Relaxed structures: Fe2CoNiPd4P4

Shear strain was applied to Fe2CoNiPd4P4 between [100] and [001]. The strain is the decrease of the right angle between them, in hundredths of a radian. Indices refer to the conventional cell of the ordered crystal (I-42m). On the tetragonal axes of the simpler crystal in which Ni and Co aren't told apart, [001] is of the type <001> and [100] is of the type <110>. Only the atoms relaxed in the strained cells.

Fe2CoNiPd4P4 (I-42m), +2.25% shear strain between [100] and [001], relaxed in r2SCAN:
{"group": "C2", "cell": {"a": 12.575, "b": 5.089, "c": 5.089, "beta": 112.58}, "sites": [["Co", "2a", 0, 0.4991, 0], ["Fe", "2a", 0, 0.998, 0], ["Fe", "2b", 0, 0.498, 0.5], ["Ni", "2b", 0, 0.9992, 0.5], ["P", "4c", 0.1088, 0.7434, 0.8595], ["P", "4c", 0.1089, 0.2545, 0.3485], ["Pd", "4c", 0.1923, 0.7538, 0.4444], ["Pd", "4c", 0.1924, 0.2512, 0.9426]]}

Fe2CoNiPd4P4 (I-42m), +2.25% shear strain between [100] and [001], relaxed in PBEsol:
{"group": "C2", "cell": {"a": 12.523, "b": 5.041, "c": 5.041, "beta": 112.44}, "sites": [["Co", "2a", 0, 0.4995, 0], ["Fe", "2a", 0, 0.9985, 0], ["Fe", "2b", 0, 0.4985, 0.5], ["Ni", "2b", 0, 0.9996, 0.5], ["P", "4c", 0.1107, 0.7439, 0.8613], ["P", "4c", 0.1107, 0.2548, 0.3504], ["Pd", "4c", 0.1905, 0.7535, 0.4427], ["Pd", "4c", 0.1905, 0.2497, 0.9392]]}

Fe2CoNiPd4P4 (I-42m), +2.25% shear strain between [100] and [001], relaxed in HSE06:
{"group": "C2", "cell": {"a": 12.477, "b": 5.059, "c": 5.059, "beta": 112.62}, "sites": [["Co", "2a", 0, 0.4994, 0], ["Fe", "2a", 0, 0.9983, 0], ["Fe", "2b", 0, 0.4983, 0.5], ["Ni", "2b", 0, 0.9996, 0.5], ["P", "4c", 0.1082, 0.7427, 0.8599], ["P", "4c", 0.1082, 0.2558, 0.3469], ["Pd", "4c", 0.1925, 0.7531, 0.4446], ["Pd", "4c", 0.1925, 0.2505, 0.9424]]}

Fe2CoNiPd4P4 (I-42m), +4.5% shear strain between [100] and [001], relaxed in r2SCAN:
{"group": "C2", "cell": {"a": 12.472, "b": 5.089, "c": 5.09, "beta": 111.48}, "sites": [["Co", "2a", 0, 0.4981, 0], ["Fe", "2a", 0, 0.9962, 0], ["Fe", "2b", 0, 0.4961, 0.5], ["Ni", "2b", 0, 0.9985, 0.5], ["P", "4c", 0.1088, 0.7424, 0.8546], ["P", "4c", 0.1088, 0.2535, 0.3438], ["Pd", "4c", 0.1925, 0.7564, 0.4464], ["Pd", "4c", 0.1926, 0.2532, 0.943]]}

Fe2CoNiPd4P4 (I-42m), +4.5% shear strain between [100] and [001], relaxed in PBEsol:
{"group": "C2", "cell": {"a": 12.421, "b": 5.041, "c": 5.042, "beta": 111.35}, "sites": [["Co", "2a", 0, 0.499, 0], ["Fe", "2a", 0, 0.9971, 0], ["Fe", "2b", 0, 0.497, 0.5], ["Ni", "2b", 0, 0.9992, 0.5], ["P", "4c", 0.1107, 0.7433, 0.8565], ["P", "4c", 0.1107, 0.2543, 0.3457], ["Pd", "4c", 0.1906, 0.7547, 0.4432], ["Pd", "4c", 0.1907, 0.2516, 0.9395]]}

Fe2CoNiPd4P4 (I-42m), +4.5% shear strain between [100] and [001], relaxed in HSE06:
{"group": "C2", "cell": {"a": 12.374, "b": 5.059, "c": 5.06, "beta": 111.53}, "sites": [["Co", "2a", 0, 0.4988, 0], ["Fe", "2a", 0, 0.9966, 0], ["Fe", "2b", 0, 0.4968, 0.5], ["Ni", "2b", 0, 0.9993, 0.5], ["P", "4c", 0.1081, 0.742, 0.855], ["P", "4c", 0.1082, 0.255, 0.3423], ["Pd", "4c", 0.1926, 0.7553, 0.4465], ["Pd", "4c", 0.1927, 0.2519, 0.9427]]}

Fe2CoNiPd4P4 (I-42m), +6.75% shear strain between [100] and [001], relaxed in r2SCAN:
{"group": "C2", "cell": {"a": 12.369, "b": 5.089, "c": 5.092, "beta": 110.38}, "sites": [["Co", "2a", 0, 0.4974, 0], ["Fe", "2a", 0, 0.9946, 0], ["Fe", "2b", 0, 0.4946, 0.5], ["Ni", "2b", 0, 0.9979, 0.5], ["P", "4c", 0.1087, 0.7416, 0.8499], ["P", "4c", 0.1088, 0.2526, 0.3393], ["Pd", "4c", 0.1927, 0.7583, 0.4479], ["Pd", "4c", 0.1929, 0.2552, 0.9436]]}

Fe2CoNiPd4P4 (I-42m), +6.75% shear strain between [100] and [001], relaxed in PBEsol:
{"group": "C2", "cell": {"a": 12.319, "b": 5.041, "c": 5.044, "beta": 110.25}, "sites": [["Co", "2a", 0, 0.4984, 0], ["Fe", "2a", 0, 0.9958, 0], ["Fe", "2b", 0, 0.4957, 0.5], ["Ni", "2b", 0, 0.9989, 0.5], ["P", "4c", 0.1107, 0.7427, 0.8519], ["P", "4c", 0.1107, 0.2536, 0.3413], ["Pd", "4c", 0.1908, 0.7565, 0.4439], ["Pd", "4c", 0.1909, 0.2528, 0.9395]]}

Fe2CoNiPd4P4 (I-42m), +6.75% shear strain between [100] and [001], relaxed in HSE06:
{"group": "C2", "cell": {"a": 12.272, "b": 5.059, "c": 5.062, "beta": 110.43}, "sites": [["Co", "2a", 0, 0.4982, 0], ["Fe", "2a", 0, 0.995, 0], ["Fe", "2b", 0, 0.4954, 0.5], ["Ni", "2b", 0, 0.999, 0.5], ["P", "4c", 0.1081, 0.7413, 0.8505], ["P", "4c", 0.1081, 0.2543, 0.3378], ["Pd", "4c", 0.1929, 0.7572, 0.448], ["Pd", "4c", 0.1929, 0.2534, 0.9434]]}
